Relaxed structures: Mg3Y2Sc

Films of Mg3Y2Sc with (110) faces were cut to different thicknesses. Each has the bulk's composition, and bare surfaces. Indices refer to the conventional cell of the ordered crystal (P4/mmm). The in-plane lattice was held at the bulk's, and all atoms relaxed.

The (110) surface of Mg3Y2Sc (P4/mmm), 5.2 Å film, relaxed in r2SCAN (VASP):
12
Lattice="11.2786 0 0 0 5.2804 0 0 0 15.6073" pbc="T T F"
Mg 1.712 0 6.191
Mg 9.567 0 6.191
Mg 5.639 0 6.305
Y 3.647 2.64 6.795
Y 7.632 2.64 6.795
Sc 0 2.64 6.941
Sc 0 0 8.667
Y 3.647 0 8.812
Y 7.632 0 8.812
Mg 5.639 2.64 9.302
Mg 1.712 2.64 9.417
Mg 9.567 2.64 9.417

The (110) surface of Mg3Y2Sc (P4/mmm), 5.2 Å film, relaxed in PBEsol (VASP):
12
Lattice="11.1459 0 0 0 5.2142 0 0 0 15.6073" pbc="T T F"
Mg 1.71 0 6.178
Mg 5.573 0 6.25
Mg 9.436 0 6.178
Y 3.622 2.607 6.846
Y 7.524 2.607 6.846
Sc 0 2.607 6.976
Sc 0 0 8.631
Y 3.622 0 8.761
Y 7.524 0 8.761
Mg 1.71 2.607 9.429
Mg 5.573 2.607 9.358
Mg 9.436 2.607 9.429

The (110) surface of Mg3Y2Sc (P4/mmm), 7.8 Å film, relaxed in r2SCAN (VASP):
18
Lattice="11.2786 0 0 0 5.2804 0 0 0 18.2145" pbc="T T F"
Mg 1.698 0 6.474
Mg 5.639 0 6.494
Mg 9.581 0 6.474
Y 3.682 2.64 6.517
Y 7.596 2.64 6.517
Sc 0 2.64 6.677
Sc 0 0 9.107
Y 3.676 0 9.107
Y 7.602 0 9.107
Mg 1.768 2.64 9.107
Mg 5.639 2.64 9.107
Mg 9.511 2.64 9.107
Sc 0 2.64 11.537
Mg 1.698 0 11.741
Mg 5.639 0 11.721
Mg 9.581 0 11.741
Y 3.682 2.64 11.698
Y 7.596 2.64 11.698

The (110) surface of Mg3Y2Sc (P4/mmm), 7.8 Å film, relaxed in PBEsol (VASP):
18
Lattice="11.1459 0 0 0 5.2142 0 0 0 18.2145" pbc="T T F"
Mg 1.692 0 6.498
Mg 5.573 0 6.513
Mg 9.454 0 6.498
Y 3.643 2.607 6.576
Y 7.503 2.607 6.576
Sc 0 2.607 6.713
Sc 0 0 9.107
Y 3.637 0 9.107
Y 7.509 0 9.107
Mg 1.749 2.607 9.107
Mg 5.573 2.607 9.107
Mg 9.397 2.607 9.107
Sc 0 2.607 11.501
Y 3.643 2.607 11.638
Y 7.503 2.607 11.638
Mg 1.692 0 11.716
Mg 5.573 0 11.701
Mg 9.454 0 11.716

The (110) surface of Mg3Y2Sc (P4/mmm), 10.4 Å film, relaxed in r2SCAN (VASP):
24
Lattice="11.2786 0 0 0 5.2804 0 0 0 20.8218" pbc="T T F"
Mg 5.639 0 6.342
Mg 1.699 0 6.355
Mg 9.58 0 6.355
Y 3.681 2.64 6.585
Y 7.598 2.64 6.585
Sc 0 2.64 6.754
Sc 0 0 8.958
Y 3.7 0 8.99
Y 7.579 0 8.99
Mg 1.735 2.64 9.25
Mg 5.639 2.64 9.186
Mg 9.543 2.64 9.25
Mg 1.735 0 11.572
Mg 5.639 0 11.636
Mg 9.543 0 11.572
Y 3.7 2.64 11.832
Y 7.579 2.64 11.832
Sc 0 2.64 11.864
Sc 0 0 14.067
Y 3.681 0 14.237
Y 7.598 0 14.237
Mg 1.699 2.64 14.467
Mg 5.639 2.64 14.479
Mg 9.58 2.64 14.467

The (110) surface of Mg3Y2Sc (P4/mmm), 10.4 Å film, relaxed in PBEsol (VASP):
24
Lattice="11.1459 0 0 0 5.2142 0 0 0 20.8218" pbc="T T F"
Mg 1.712 0 6.292
Mg 9.433 0 6.292
Mg 5.573 0 6.35
Y 3.626 2.607 6.721
Y 7.52 2.607 6.721
Sc 0 2.607 6.821
Sc 0 0 8.842
Y 3.642 0 8.976
Y 7.504 0 8.976
Mg 5.573 2.607 9.249
Mg 1.679 2.607 9.317
Mg 9.467 2.607 9.317
Mg 1.679 0 11.505
Mg 9.467 0 11.505
Mg 5.573 0 11.573
Y 3.642 2.607 11.846
Y 7.504 2.607 11.846
Sc 0 2.607 11.98
Sc 0 0 14.001
Y 3.626 0 14.101
Y 7.52 0 14.101
Mg 1.712 2.607 14.53
Mg 5.573 2.607 14.471
Mg 9.433 2.607 14.53
